Relaxed structures: LiZnP

Biaxial strain was applied to LiZnP in the (001) plane. Positive strain is tensile. The atoms and the rest of the lattice relaxed, so that the only stress is the imposed one.

LiZnP (F-43m), -2% biaxial strain in the (001) plane, relaxed in PBE (Quantum ESPRESSO):
{"group": "I-4m2", "cell": {"a": 3.977, "c": 5.811}, "sites": [["Li", "2c", 0, 0.5, 0.25], ["P", "2a", 0, 0, 0], ["Zn", "2d", 0, 0.5, 0.75]]}

LiZnP (F-43m), -2% biaxial strain in the (001) plane, relaxed in PBEsol (VASP):
{"group": "I-4m2", "cell": {"a": 3.934, "c": 5.743}, "sites": [["Li", "2c", 0, 0.5, 0.25], ["P", "2a", 0, 0, 0], ["Zn", "2d", 0, 0.5, 0.75]]}

LiZnP (F-43m), -1% biaxial strain in the (001) plane, relaxed in PBE (Quantum ESPRESSO):
{"group": "I-4m2", "cell": {"a": 4.017, "c": 5.769}, "sites": [["Li", "2c", 0, 0.5, 0.25], ["P", "2a", 0, 0, 0], ["Zn", "2d", 0, 0.5, 0.75]]}

LiZnP (F-43m), -1% biaxial strain in the (001) plane, relaxed in PBEsol (VASP):
{"group": "I-4m2", "cell": {"a": 3.974, "c": 5.709}, "sites": [["Li", "2c", 0, 0.5, 0.25], ["P", "2a", 0, 0, 0], ["Zn", "2d", 0, 0.5, 0.75]]}

LiZnP (F-43m), +1% biaxial strain in the (001) plane, relaxed in PBE (Quantum ESPRESSO):
{"group": "I-4m2", "cell": {"a": 4.099, "c": 5.713}, "sites": [["Li", "2c", 0, 0.5, 0.25], ["P", "2a", 0, 0, 0], ["Zn", "2d", 0, 0.5, 0.75]]}

LiZnP (F-43m), +1% biaxial strain in the (001) plane, relaxed in PBEsol (VASP):
{"group": "I-4m2", "cell": {"a": 4.054, "c": 5.645}, "sites": [["Li", "2c", 0, 0.5, 0.25], ["P", "2a", 0, 0, 0], ["Zn", "2d", 0, 0.5, 0.75]]}

LiZnP (F-43m), +2% biaxial strain in the (001) plane, relaxed in PBE (Quantum ESPRESSO):
{"group": "I-4m2", "cell": {"a": 4.139, "c": 5.685}, "sites": [["Li", "2c", 0, 0.5, 0.25], ["P", "2a", 0, 0, 0], ["Zn", "2d", 0, 0.5, 0.75]]}

LiZnP (F-43m), +2% biaxial strain in the (001) plane, relaxed in PBEsol (VASP):
{"group": "I-4m2", "cell": {"a": 4.094, "c": 5.616}, "sites": [["Li", "2c", 0, 0.5, 0.25], ["P", "2a", 0, 0, 0], ["Zn", "2d", 0, 0.5, 0.75]]}

LiZnP (F-43m), +2% biaxial strain in the (001) plane, other dimensions held, relaxed in PBE (Quantum ESPRESSO):
{"group": "I-4m2", "cell": {"a": 4.139, "c": 5.739}, "sites": [["Li", "2c", 0, 0.5, 0.25], ["P", "2a", 0, 0, 0], ["Zn", "2d", 0, 0.5, 0.75]]}

LiZnP (F-43m), +2% biaxial strain in the (001) plane, other dimensions held, relaxed in PBEsol (VASP):
{"group": "I-4m2", "cell": {"a": 4.094, "c": 5.676}, "sites": [["Li", "2c", 0, 0.5, 0.25], ["P", "2a", 0, 0, 0], ["Zn", "2d", 0, 0.5, 0.75]]}
